Cubic KRb3Na4Te4 from first principles

KRb3Na4Te4 was modelled from RbNaTe (F-43m; itself made from Rb2Te by substitution) by replacing 25% of the Rb by K in an ordered pattern.

The geometry is from PBEsol (VASP, 450 eV cutoff) under symmetry constraints. Single-point runs followed with r2SCAN (GPAW). Values from the machine-learned potential SevenNet-0+D3(BJ) follow a separate relaxation.

Computing times, on virtual CPUs of a shared server
Method | k-points | One run
PBEsol (VASP) | 3×3×3 | not given
r2SCAN (GPAW) | 3×3×3 | 3.8 min on 2 CPUs
SevenNet-0+D3(BJ) | n/a | under 1 s on 1 CPU
One run is the wall time to compute the 12-atom cell from scratch, at fixed geometry with those k-points, plus any analysis of its bands, orbitals and charges, which differs between methods.

A machine-learned potential finds that this structure, once disturbed, distorts and gains at least 16 meV per atom. Spin-orbit coupling is left out of the properties listed below, though the crystal holds Te.

Property | PBEsol | SevenNet-0+D3(BJ) | r2SCAN
Band gap (eV) | 1.93 | n/a | 2.48
Volume per atom (Å³) | 40.82 | 40.50 | n/a
Harmonic-mean electron mass (m_e) | 0.255 | n/a | 0.283
Mean electronic permittivity | 3.99 | n/a | n/a

In PBEsol the gap is nearly direct in this ordered cell; the valence edge is mainly Te p; the conduction edge is mainly Te s and Na s.

At 0 K, PBEsol finds a vibration that is very soft or unstable, though PBEsol in the program GPAW finds no imaginary vibration at the zone centre.

The crystal is cubic (P-43m). Its primitive cell in POSCAR format:
KRb3Na4Te4
1.0
-7.8831 0 0
0 0 7.8831
0 7.8831 0
Na K Rb Te
4 1 3 4
Direct
0.25 0.75 0.75
0.25 0.25 0.25
0.75 0.75 0.25
0.75 0.25 0.75
0.75 0.25 0.25
0.75 0.75 0.75
0.25 0.25 0.75
0.25 0.75 0.25
0.9957 0.0043 0.0043
0.9957 0.4957 0.4957
0.5043 0.0043 0.4957
0.5043 0.4957 0.0043